Relaxed structures: ScInN2

Biaxial strain was applied to ScInN2 in the (001) plane. Positive strain is tensile. The atoms and the rest of the lattice relaxed, so that the only stress is the imposed one.

ScInN2 (I41/amd), relaxed in rev-vdW-DF2 (VASP):
{"group": "I4_1/amd", "origin": 2, "cell": {"a": 4.607, "c": 9.136}, "sites": [["In", "4b", 0, 0.25, 0.375], ["N", "8e", 0, 0.25, 0.1181], ["Sc", "4a", 0, 0.25, 0.875]]}

ScInN2 (I41/amd), -0.75% biaxial strain in the (001) plane, relaxed in r2SCAN (VASP):
{"group": "I4_1/amd", "origin": 2, "cell": {"a": 4.57, "c": 9.196}, "sites": [["In", "4b", 0, 0.25, 0.375], ["N", "8e", 0, 0.25, 0.1187], ["Sc", "4a", 0, 0.25, 0.875]]}

ScInN2 (I41/amd), -0.75% biaxial strain in the (001) plane, relaxed in PBEsol (Quantum ESPRESSO):
{"group": "I4_1/amd", "origin": 2, "cell": {"a": 4.541, "c": 9.123}, "sites": [["In", "4b", 0, 0.25, 0.375], ["N", "8e", 0, 0.25, 0.118], ["Sc", "4a", 0, 0.25, 0.875]]}

ScInN2 (I41/amd), +0.75% biaxial strain in the (001) plane, relaxed in r2SCAN (VASP):
{"group": "I4_1/amd", "origin": 2, "cell": {"a": 4.639, "c": 9.079}, "sites": [["In", "4b", 0, 0.25, 0.375], ["N", "8e", 0, 0.25, 0.1196], ["Sc", "4a", 0, 0.25, 0.875]]}

ScInN2 (I41/amd), +0.75% biaxial strain in the (001) plane, relaxed in PBEsol (Quantum ESPRESSO):
{"group": "I4_1/amd", "origin": 2, "cell": {"a": 4.61, "c": 9.007}, "sites": [["In", "4b", 0, 0.25, 0.375], ["N", "8e", 0, 0.25, 0.1189], ["Sc", "4a", 0, 0.25, 0.875]]}

ScInN2 (I41/amd), +1.5% biaxial strain in the (001) plane, relaxed in r2SCAN (VASP):
{"group": "I4_1/amd", "origin": 2, "cell": {"a": 4.673, "c": 9.024}, "sites": [["In", "4b", 0, 0.25, 0.375], ["N", "8e", 0, 0.25, 0.12], ["Sc", "4a", 0, 0.25, 0.875]]}

ScInN2 (I41/amd), +1.5% biaxial strain in the (001) plane, relaxed in PBEsol (Quantum ESPRESSO):
{"group": "I4_1/amd", "origin": 2, "cell": {"a": 4.644, "c": 8.952}, "sites": [["In", "4b", 0, 0.25, 0.375], ["N", "8e", 0, 0.25, 0.1193], ["Sc", "4a", 0, 0.25, 0.875]]}

ScInN2 (I41/amd), +1.5% biaxial strain in the (001) plane, relaxed in rev-vdW-DF2 (VASP):
{"group": "I4_1/amd", "origin": 2, "cell": {"a": 4.676, "c": 9.026}, "sites": [["In", "4b", 0, 0.25, 0.375], ["N", "8e", 0, 0.25, 0.119], ["Sc", "4a", 0, 0.25, 0.875]]}

ScInN2 (I41/amd), +1.5% biaxial strain in the (001) plane, other dimensions held, relaxed in r2SCAN (VASP):
{"group": "I4_1/amd", "origin": 2, "cell": {"a": 4.673, "c": 9.136}, "sites": [["In", "4b", 0, 0.25, 0.375], ["N", "8e", 0, 0.25, 0.1196], ["Sc", "4a", 0, 0.25, 0.875]]}

ScInN2 (I41/amd), +1.5% biaxial strain in the (001) plane, other dimensions held, relaxed in PBEsol (Quantum ESPRESSO):
{"group": "I4_1/amd", "origin": 2, "cell": {"a": 4.644, "c": 9.064}, "sites": [["In", "4b", 0, 0.25, 0.375], ["N", "8e", 0, 0.25, 0.1189], ["Sc", "4a", 0, 0.25, 0.875]]}
